Relaxed structures: In2Ga3AlAs6

One point defect at a time was put into In2Ga3AlAs6: In vacancy (site 1 of 2); Al-on-In antisite (site 1 of 2); As-on-In antisite (site 1 of 2). The perfect cell has 24 atoms. Its lattice was held, and the atoms relaxed.

In2Ga3AlAs6 (Pm), relaxed in PBEsol (GPAW):
{"group": "Pm", "cell": {"a": 7.128, "b": 4.115, "c": 10.061, "beta": 90.0}, "sites": [["Al", "1a", 0.5034, 0, 0.7557], ["As", "1a", 0.1555, 0, 0.3363], ["As", "1a", 0.5155, 0, 0.0006], ["As", "1a", 0.8287, 0, 0.6619], ["As", "1b", 0.3344, 0.5, 0.6849], ["As", "1b", 0.6795, 0.5, 0.3295], ["As", "1b", 0.985, 0.5, 0.9873], ["Ga", "1a", 0.8317, 0, 0.4155], ["Ga", "1b", 0.6696, 0.5, 0.0837], ["Ga", "1b", 0.9932, 0.5, 0.7432], ["In", "1a", 0.1658, 0, 0.0773], ["In", "1b", 0.3376, 0.5, 0.4241]]}

A neutral In vacancy (site 1 of 2) in In2Ga3AlAs6 (Pm), 24-atom cell, relaxed in PBEsol (GPAW):
23
Lattice="0 -8.2291 0 7.128 -4.1145 0.0003 0.0004 4.1145 10.0607" pbc="T T T"
As 7.097 -7.932 0.028
As 7.097 -4.412 0.028
As 3.491 -2.057 0.039
As 3.538 -6.172 0.052
In 6.05 -10.286 0.729
Ga 2.318 -8.218 0.823
Ga 2.318 -4.126 0.823
As 6.071 -6.172 2.931
As 2.304 -4.097 3.329
As 2.304 -0.017 3.329
As 6.027 -10.286 3.367
In 4.797 -8.118 4.187
Ga 1.21 -6.172 4.182
In 4.797 -4.226 4.187
Ga 1.1 -2.057 4.184
As 1.217 -6.172 6.685
As 1.171 -2.057 6.726
As 4.763 -4.124 6.852
As 4.763 0.009 6.852
Al 3.545 -6.172 7.619
Ga 0.034 -4.146 7.605
Al 3.548 -2.057 7.61
Ga 0.034 0.032 7.605

A neutral Al-on-In antisite (site 1 of 2) in In2Ga3AlAs6 (Pm), 24-atom cell, relaxed in PBEsol (GPAW):
24
Lattice="0 -8.2291 0 7.128 -4.1145 0.0003 0.0004 4.1145 10.0607" pbc="T T T"
As 3.551 -6.172 0.034
As 3.46 -2.057 0.007
In 5.956 -10.286 0.781
Ga 2.355 -8.228 0.84
Al 5.954 -6.172 0.772
Ga 2.355 -4.116 0.84
As 6.031 -6.172 3.247
As 2.286 -4.114 3.322
As 2.286 0 3.322
As 6.023 -10.286 3.388
In 4.738 -8.206 4.234
Ga 1.201 -6.172 4.189
In 4.738 -4.138 4.234
Ga 1.183 -2.057 4.179
As 1.216 -6.172 6.67
As 1.201 -2.057 6.687
As 4.743 -4.122 6.865
As 4.743 0.007 6.865
Ga 0.033 -4.127 7.511
Ga 0.033 0.012 7.511
Al 3.538 -6.172 7.603
Al 3.548 -2.057 7.602
As 0.056 0.082 9.984
As 0.056 4.033 9.984

A neutral As-on-In antisite (site 1 of 2) in In2Ga3AlAs6 (Pm), 24-atom cell, relaxed in PBEsol (GPAW):
24
Lattice="0 -8.2291 0 7.128 -4.1145 0.0003 0.0004 4.1145 10.0607" pbc="T T T"
As 3.467 -2.057 0.007
As 5.917 -6.172 0.721
In 5.947 -10.286 0.809
Ga 2.364 -8.251 0.868
Ga 2.364 -4.092 0.868
As 6.047 -6.172 3.288
As 2.299 -4.117 3.332
As 2.299 0.002 3.332
As 6.037 -10.286 3.406
Ga 1.216 -6.172 4.197
Ga 1.213 -2.057 4.179
In 4.743 -8.213 4.256
In 4.743 -4.13 4.256
As 1.228 -6.172 6.673
As 1.193 -2.057 6.662
As 4.741 -4.115 6.887
As 4.741 0 6.887
Ga 0.041 -4.128 7.48
Ga 0.041 0.013 7.48
Al 3.545 -6.172 7.603
Al 3.517 -2.057 7.579
As 0.105 -4.144 9.96
As 3.371 -2.057 10.042
As 0.105 0.03 9.96
